Relaxed structures: KMgAgS2

One point defect at a time was put into KMgAgS2: S vacancy; S-on-Ag antisite. The perfect cell has 40 atoms. Its lattice was held, and the atoms relaxed.

A neutral S vacancy in KMgAgS2 (P2/c), 40-atom cell, relaxed in r2SCAN:
39
Lattice="-5.374 -5.926 -5.9282 5.374 -5.926 5.9282 -8.9882 0 6.0763" pbc="T T T"
S -4.153 -6.909 -3.173
Ag -2.748 -8.804 -2.894
Ag -2.78 -2.984 -2.814
K -6.76 -7.675 -1.373
Mg -10.319 -5.96 -1.372
Mg -2.999 -5.708 -1.343
Ag -3.729 -3.445 0.05
Ag -3.553 -8.833 0.073
S -2.276 -1.323 0.4
S -2.037 -7.069 0.496
S -9.336 -7.096 0.604
K -0.531 -10.397 1.318
K -0.46 -4.303 1.422
K -7.609 -4.338 1.475
Mg -3.835 -5.76 1.572
Mg -11.246 -5.904 1.652
S 1.194 -7.092 2.539
S -5.79 -6.967 2.481
S -5.943 -1.201 2.602
Ag -4.452 -3.01 2.916
Ag -4.437 -8.858 3.011
S -3.029 -10.718 3.507
S -10.113 -4.678 3.478
S -2.938 -4.692 3.641
K -8.515 -7.4 4.426
K -1.351 -7.356 4.441
Mg -4.917 -5.877 4.535
Mg 2.195 -5.929 4.474
K -8.621 -1.575 4.46
S -6.872 -10.745 5.584
S -6.853 -4.774 5.593
S 0.354 -4.715 5.596
Ag -5.45 -8.918 6.037
Ag -5.416 -2.966 6.066
S -3.981 -7.122 6.465
Mg -5.894 -5.963 7.537
Mg 1.354 -5.989 7.475
K -2.286 -4.49 7.494
S -4.92 -4.731 9.456

A neutral S vacancy in KMgAgS2 (P2/c), 40-atom cell, relaxed in PBEsol:
39
Lattice="-5.3364 -5.7138 -6.0027 5.3364 -5.7138 6.0027 -8.8883 0 6.1191" pbc="T T T"
S -4.163 -6.668 -3.217
Ag -2.723 -8.496 -2.94
Ag -2.762 -2.89 -2.798
K -6.707 -7.4 -1.415
Mg -10.229 -5.753 -1.414
Mg -2.975 -5.535 -1.358
Ag -3.66 -3.281 0.047
Ag -3.536 -8.53 0.051
S -2.208 -1.247 0.394
S -1.968 -6.858 0.498
S -9.199 -6.838 0.573
K -0.507 -9.951 1.381
K -7.538 -4.121 1.507
K -0.454 -4.109 1.459
Mg -11.129 -5.687 1.649
Mg -3.809 -5.58 1.566
S -5.795 -6.724 2.507
S 1.151 -6.857 2.579
S -5.93 -1.153 2.619
Ag -4.394 -2.897 2.885
Ag -4.4 -8.541 3.026
S -2.959 -10.329 3.52
S -9.968 -4.525 3.505
S -2.869 -4.522 3.629
K -8.421 -7.21 4.484
K -1.338 -7.153 4.474
Mg 2.183 -5.705 4.517
K -8.516 -1.55 4.529
Mg -4.866 -5.655 4.561
S -6.837 -10.359 5.645
S 0.294 -4.549 5.637
S -6.822 -4.604 5.654
Ag -5.361 -8.601 6.048
Ag -5.357 -2.859 6.143
S -3.873 -6.867 6.495
Mg 1.343 -5.755 7.545
Mg -5.812 -5.772 7.598
K -2.251 -4.254 7.558
S -4.8 -4.568 9.521

A neutral S vacancy in KMgAgS2 (P2/c), 40-atom cell, relaxed in HSE06:
39
Lattice="-5.4703 -5.9745 -6.2272 5.4703 -5.9745 6.2272 -8.868 0 6.1278" pbc="T T T"
S -4.164 -6.958 -3.283
Ag -2.78 -8.877 -3.038
Ag -2.802 -2.999 -2.989
K -6.804 -7.846 -1.61
Mg -10.336 -5.988 -1.603
Mg -3.02 -5.756 -1.445
Ag -3.554 -8.914 0.011
Ag -3.703 -3.454 -0.003
S -2.297 -1.306 0.311
S -9.312 -7.122 0.358
S -2.061 -7.118 0.394
K -0.506 -10.592 1.418
K -7.555 -4.464 1.362
K -0.441 -4.443 1.429
Mg -11.177 -5.953 1.519
Mg -3.813 -5.808 1.544
S -5.725 -6.986 2.573
S 1.266 -7.132 2.73
S -5.889 -1.188 2.681
Ag -4.411 -3.021 2.937
Ag -4.39 -8.911 3.03
S -10.049 -4.731 3.359
S -3.013 -10.804 3.47
S -2.882 -4.725 3.598
K -8.403 -7.381 4.474
K -8.539 -1.56 4.496
K -1.281 -7.325 4.572
Mg -4.819 -5.899 4.61
Mg 2.267 -5.971 4.672
S -6.736 -10.835 5.768
S -6.711 -4.806 5.76
S 0.452 -4.763 5.861
Ag -5.325 -8.979 6.161
Ag -5.28 -2.974 6.179
S -3.874 -7.148 6.533
Mg -5.743 -6.002 7.702
Mg 1.455 -6.034 7.75
K -2.148 -4.611 7.765
S -4.764 -4.786 9.629

A neutral S-on-Ag antisite in KMgAgS2 (P2/c), 40-atom cell, spin-polarized, relaxed in r2SCAN:
40
Lattice="-5.374 -5.926 -5.9282 5.374 -5.926 5.9282 -8.9882 0 6.0763" pbc="T T T"
S -4.065 -7.218 -3.429
Ag -2.633 -3.025 -2.892
K -6.822 -7.503 -1.601
Mg -3.114 -6.038 -1.464
Mg -10.39 -5.759 -1.346
S -5.067 -4.834 -0.531
Ag -3.628 -8.945 0.002
Ag -3.649 -3.004 -0.024
S -2.18 -7.159 0.537
S -9.326 -7.08 0.466
S -2.24 -1.185 0.541
Mg -4.128 -5.942 1.46
K -7.733 -4.394 1.458
K -0.474 -4.425 1.46
Mg -11.167 -5.944 1.649
K -0.412 -10.438 1.66
S 1.198 -7.185 2.575
S -6.03 -7.034 2.591
S -6.08 -1.027 2.688
Ag -4.54 -8.82 2.956
Ag -4.623 -2.855 2.985
S -3.123 -4.648 3.318
S -3.104 -10.619 3.443
S -10.19 -4.861 3.649
K -1.408 -7.521 4.142
Mg -5.019 -5.75 4.411
Mg 2.199 -5.964 4.474
K -8.475 -1.458 4.85
K -8.31 -7.652 4.968
S 0.259 -4.792 5.474
S -6.858 -4.813 5.686
S -6.821 -10.552 5.779
Ag -5.41 -2.976 6.051
S -3.663 -6.872 6.181
S -5.012 -8.419 6.616
Mg -5.868 -6.131 7.508
Mg 1.213 -5.907 7.47
K -2.26 -4.174 7.573
Ag -6.221 -3.104 9.016
S -4.823 -4.972 9.419

A neutral S-on-Ag antisite in KMgAgS2 (P2/c), 40-atom cell, spin-polarized, relaxed in PBEsol:
40
Lattice="-5.3364 -5.7138 -6.0027 5.3364 -5.7138 6.0027 -8.8883 0 6.1191" pbc="T T T"
S -4.092 -6.911 -3.45
K -6.719 -7.26 -1.549
Mg -3.094 -5.779 -1.478
Mg -10.28 -5.584 -1.396
S -5.055 -4.625 -0.484
Ag -3.565 -2.874 -0.069
Ag -3.575 -8.603 -0.004
S -2.093 -6.878 0.51
S -9.191 -6.813 0.468
S -2.127 -1.123 0.5
Mg -4.051 -5.71 1.501
K -0.455 -4.203 1.502
K -7.663 -4.127 1.472
K -0.436 -9.966 1.622
Mg -11.061 -5.708 1.636
S 1.137 -6.894 2.622
S -5.982 -6.794 2.61
S -6.016 -1.036 2.685
Ag -4.45 -8.518 2.932
Ag -4.525 -2.791 3.043
Ag -11.512 -2.887 3.136
S -3.005 -4.523 3.415
S -3.006 -10.26 3.479
S -10.045 -4.647 3.646
K -1.352 -7.274 4.373
Mg 2.205 -5.715 4.52
Mg -4.933 -5.613 4.495
K -8.403 -1.503 4.783
K -8.262 -7.378 4.881
S 0.247 -4.609 5.573
S -6.82 -4.624 5.7
S -6.819 -10.217 5.775
Ag -5.34 -2.861 6.106
S -3.699 -6.746 6.348
S -5.193 -8.327 6.56
Mg -5.814 -5.891 7.557
Mg 1.263 -5.717 7.554
K -2.226 -4.034 7.609
Ag -6.154 -2.951 9.081
S -4.72 -4.753 9.475
